Relaxed structures: Mg2ZnAs2

In Mg2ZnAs2, one Mg atom in 12 (6-fold site) was replaced by Be, Ag or Au. All runs used one cell of 30 atoms, in which the atoms and the lattice relaxed.

Be substituting for Mg (6-fold site) in Mg2ZnAs2 (P3m1), 1 in 12, relaxed in r2SCAN (VASP):
{"group": "P31m", "cell": {"a": 7.13, "c": 13.652}, "sites": [["As", "3c", 0, 0.3134, 0.9249], ["As", "3c", 0, 0.3292, 0.4256], ["As", "3c", 0, 0.6607, 0.6903], ["As", "3c", 0, 0.6609, 0.1918], ["Be", "1a", 0, 0, 0.9081], ["Mg", "1a", 0, 0, 0.3221], ["Mg", "2b", "1/3", "2/3", 0.3203], ["Mg", "2b", "1/3", "2/3", 0.7986], ["Mg", "3c", 0, 0.6448, 0], ["Mg", "3c", 0, 0.6614, 0.4985], ["Zn", "3c", 0, 0.3241, 0.1331], ["Zn", "3c", 0, 0.3303, 0.6321]]}

Be substituting for Mg (6-fold site) in Mg2ZnAs2 (P3m1), 1 in 12, relaxed in PBEsol (VASP):
{"group": "P31m", "cell": {"a": 7.118, "c": 13.522}, "sites": [["As", "3c", 0, 0.3132, 0.9222], ["As", "3c", 0, 0.3292, 0.425], ["As", "3c", 0, 0.6603, 0.1937], ["As", "3c", 0, 0.6637, 0.6935], ["Be", "1a", 0, 0, 0.9047], ["Mg", "1a", 0, 0, 0.32], ["Mg", "2b", "1/3", "2/3", 0.32], ["Mg", "2b", "1/3", "2/3", 0.8001], ["Mg", "3c", 0, 0.6449, 0], ["Mg", "3c", 0, 0.6621, 0.4997], ["Zn", "3c", 0, 0.3231, 0.1313], ["Zn", "3c", 0, 0.3331, 0.6318]]}

Ag substituting for Mg (6-fold site) in Mg2ZnAs2 (P3m1), 1 in 12, relaxed in r2SCAN (VASP):
{"group": "P31m", "cell": {"a": 7.165, "c": 13.529}, "sites": [["Ag", "1a", 0, 0, 0.8309], ["As", "3c", 0, 0.3317, 0.4291], ["As", "3c", 0, 0.3447, 0.9322], ["As", "3c", 0, 0.6631, 0.6947], ["As", "3c", 0, 0.6707, 0.1946], ["Mg", "1a", 0, 0, 0.3191], ["Mg", "2b", "1/3", "2/3", 0.3187], ["Mg", "2b", "1/3", "2/3", 0.8203], ["Mg", "3c", 0, 0.6645, 0.4999], ["Mg", "3c", 0, 0.6785, 0.9983], ["Zn", "3c", 0, 0.3315, 0.6325], ["Zn", "3c", 0, 0.3403, 0.1282]]}

Ag substituting for Mg (6-fold site) in Mg2ZnAs2 (P3m1), 1 in 12, relaxed in PBEsol (VASP):
{"group": "P31m", "cell": {"a": 7.15, "c": 13.427}, "sites": [["Ag", "1a", 0, 0, 0.1627], ["As", "3c", 0, 0.3323, 0.5719], ["As", "3c", 0, 0.3446, 0.0703], ["As", "3c", 0, 0.6671, 0.3025], ["As", "3c", 0, 0.6709, 0.8042], ["Mg", "1a", 0, 0, 0.6813], ["Mg", "2b", "1/3", "2/3", 0.1821], ["Mg", "2b", "1/3", "2/3", 0.682], ["Mg", "3c", 0, 0.6654, 0.4989], ["Mg", "3c", 0, 0.6786, 0.0017], ["Zn", "3c", 0, 0.3346, 0.3682], ["Zn", "3c", 0, 0.3405, 0.8727]]}

Au substituting for Mg (6-fold site) in Mg2ZnAs2 (P3m1), 1 in 12, relaxed in r2SCAN (VASP):
{"group": "P31m", "cell": {"a": 7.179, "c": 13.627}, "sites": [["As", "3c", 0, 0.3294, 0.1928], ["As", "3c", 0, 0.3388, 0.6897], ["As", "3c", 0, 0.6486, 0.9273], ["As", "3c", 0, 0.6696, 0.4256], ["Au", "1a", 0, 0, 0.8975], ["Mg", "1a", 0, 0, 0.3187], ["Mg", "2b", "1/3", "2/3", 0.3187], ["Mg", "2b", "1/3", "2/3", 0.81], ["Mg", "3c", 0, 0.3255, 0.0012], ["Mg", "3c", 0, 0.3372, 0.4972], ["Zn", "3c", 0, 0.66, 0.13], ["Zn", "3c", 0, 0.669, 0.6306]]}

Au substituting for Mg (6-fold site) in Mg2ZnAs2 (P3m1), 1 in 12, relaxed in PBEsol (VASP):
{"group": "P31m", "cell": {"a": 7.163, "c": 13.519}, "sites": [["As", "3c", 0, 0.3308, 0.425], ["As", "3c", 0, 0.3511, 0.9253], ["As", "3c", 0, 0.6644, 0.6926], ["As", "3c", 0, 0.6708, 0.1946], ["Au", "1a", 0, 0, 0.8944], ["Mg", "1a", 0, 0, 0.3183], ["Mg", "2b", "1/3", "2/3", 0.318], ["Mg", "2b", "1/3", "2/3", 0.8091], ["Mg", "3c", 0, 0.6635, 0.4984], ["Mg", "3c", 0, 0.6752, 0.0014], ["Zn", "3c", 0, 0.3337, 0.6303], ["Zn", "3c", 0, 0.3402, 0.1289]]}
